Relaxed structures: BaPt3

Films of BaPt3 with (10-10) faces were cut to different thicknesses. Each has the bulk's composition, and bare surfaces. The in-plane lattice was held at the bulk's, and all atoms relaxed.

The (10-10) surface of BaPt3 (R-3m), 3.9 Å film, relaxed in r2SCAN:
12
Lattice="16.2973 0 0 0 4.5755 0 0 0 15.6244" pbc="T T F"
Ba 11.059 2.288 6.135
Pt 0.799 2.288 6.868
Pt 14.553 2.288 6.958
Pt 7.833 2.288 7.444
Pt 1.841 0 7.707
Ba 5.432 0 7.812
Pt 13.581 0 7.812
Pt 9.024 0 7.917
Pt 3.031 2.288 8.18
Pt 12.609 2.288 8.666
Pt 10.066 2.288 8.757
Ba 16.103 2.288 9.489

The (10-10) surface of BaPt3 (R-3m), 3.9 Å film, relaxed in PBEsol:
12
Lattice="16.1188 0 0 0 4.5456 0 0 0 15.6244" pbc="T T F"
Ba 10.93 2.273 6.16
Pt 0.8 2.273 6.854
Pt 14.394 2.273 6.958
Pt 7.72 2.273 7.477
Pt 1.824 0 7.696
Ba 5.373 0 7.812
Pt 13.432 0 7.812
Pt 8.922 0 7.928
Pt 3.026 2.273 8.148
Pt 12.47 2.273 8.667
Pt 9.946 2.273 8.771
Ba 15.935 2.273 9.465

The (10-10) surface of BaPt3 (R-3m), 5.2 Å film, relaxed in r2SCAN:
16
Lattice="16.2973 0 0 0 4.5755 0 0 0 16.9366" pbc="T T F"
Pt 8.546 2.288 6.071
Ba 5.595 0 6.76
Ba 11.49 2.288 6.762
Pt 8.794 0 7.388
Pt 0.972 2.288 7.537
Pt 14.751 2.288 7.477
Pt 2.081 0 8.312
Pt 13.69 0 8.316
Pt 3.352 2.288 8.624
Pt 8.04 2.288 8.621
Pt 4.461 0 9.4
Pt 6.979 0 9.46
Pt 12.936 2.288 9.549
Ba 10.239 0 10.175
Ba 16.134 2.288 10.176
Pt 13.184 0 10.866

The (10-10) surface of BaPt3 (R-3m), 5.2 Å film, relaxed in PBEsol:
16
Lattice="16.1188 0 0 0 4.5456 0 0 0 16.9366" pbc="T T F"
Pt 8.468 2.273 6.083
Ba 5.567 0 6.77
Ba 11.362 2.273 6.788
Pt 8.711 0 7.389
Pt 14.57 2.273 7.478
Pt 0.953 2.273 7.552
Pt 2.045 0 8.324
Pt 13.537 0 8.322
Pt 3.328 2.273 8.613
Pt 7.955 2.273 8.614
Pt 4.419 0 9.384
Pt 6.921 0 9.459
Pt 12.78 2.273 9.547
Ba 10.129 0 10.148
Ba 15.925 2.273 10.166
Pt 13.024 0 10.853

The (10-10) surface of BaPt3 (R-3m), 6.6 Å film, relaxed in r2SCAN:
20
Lattice="16.2973 0 0 0 4.5755 0 0 0 18.2488" pbc="T T F"
Pt 2.449 2.288 6.527
Pt 7.63 2.288 6.613
Pt 13.65 2.288 6.728
Ba 5.158 0 6.947
Ba 10.701 2.288 7.139
Pt 2.347 0 7.69
Pt 8.114 0 7.794
Pt 13.327 0 7.939
Pt 3.071 2.288 8.991
Ba 0 2.288 9.124
Pt 8.149 2.288 9.124
Pt 13.226 2.288 9.258
Pt 2.97 0 10.31
Pt 8.184 0 10.455
Pt 13.951 0 10.559
Ba 5.597 2.288 11.109
Ba 11.139 0 11.302
Pt 2.647 2.288 11.52
Pt 8.668 2.288 11.636
Pt 13.848 2.288 11.722

The (10-10) surface of BaPt3 (R-3m), 6.6 Å film, relaxed in PBEsol:
20
Lattice="16.1188 0 0 0 4.5456 0 0 0 18.2488" pbc="T T F"
Pt 2.402 2.273 6.536
Pt 7.529 2.273 6.624
Pt 13.487 2.273 6.749
Ba 5.102 0 6.99
Ba 10.567 2.273 7.162
Pt 2.303 0 7.697
Pt 8.022 0 7.802
Pt 13.167 0 7.958
Pt 3.049 2.273 8.981
Ba 0 2.273 9.124
Pt 8.059 2.273 9.124
Pt 13.07 2.273 9.268
Pt 2.951 0 10.291
Pt 8.096 0 10.447
Pt 13.816 0 10.551
Ba 5.552 2.273 11.087
Ba 11.017 0 11.259
Pt 2.632 2.273 11.5
Pt 8.59 2.273 11.625
Pt 13.717 2.273 11.713

The (10-10) surface of BaPt3 (R-3m), 7.9 Å film, relaxed in r2SCAN:
24
Lattice="16.2973 0 0 0 4.5755 0 0 0 19.561" pbc="T T F"
Pt 7.749 2.288 5.931
Pt 13.703 2.288 6.608
Ba 10.762 2.288 6.797
Pt 8.261 0 7.081
Pt 2.835 2.288 7.283
Ba 5.338 0 7.508
Pt 13.426 0 7.808
Pt 2.511 0 8.508
Pt 8.032 2.288 8.459
Ba 16.21 2.288 8.558
Pt 13.215 2.288 9.176
Pt 8.041 0 9.728
Pt 2.824 2.288 9.833
Pt 13.947 0 10.385
Ba 10.952 0 11.003
Pt 2.833 0 11.102
Pt 8.354 2.288 11.053
Pt 13.736 2.288 11.753
Ba 5.527 2.288 12.053
Pt 8.03 0 12.278
Pt 2.604 2.288 12.48
Ba 0.103 0 12.764
Pt 13.459 0 12.953
Pt 3.116 0 13.63

The (10-10) surface of BaPt3 (R-3m), 7.9 Å film, relaxed in PBEsol:
24
Lattice="16.1188 0 0 0 4.5456 0 0 0 19.561" pbc="T T F"
Pt 7.685 2.273 5.916
Pt 13.557 2.273 6.615
Ba 10.643 2.273 6.841
Pt 8.174 0 7.065
Pt 2.815 2.273 7.31
Ba 5.285 0 7.53
Pt 13.281 0 7.82
Pt 7.928 2.273 8.445
Pt 2.492 0 8.535
Ba 16.036 2.273 8.545
Pt 13.069 2.273 9.178
Pt 7.964 0 9.703
Pt 2.781 2.273 9.858
Pt 13.796 0 10.383
Ba 10.828 0 11.016
Pt 8.254 2.273 11.026
Pt 2.818 0 11.116
Pt 13.584 2.273 11.741
Ba 5.46 2.273 12.031
Pt 7.931 0 12.251
Pt 2.572 2.273 12.496
Ba 0.103 0 12.72
Pt 13.308 0 12.946
Pt 3.061 0 13.645
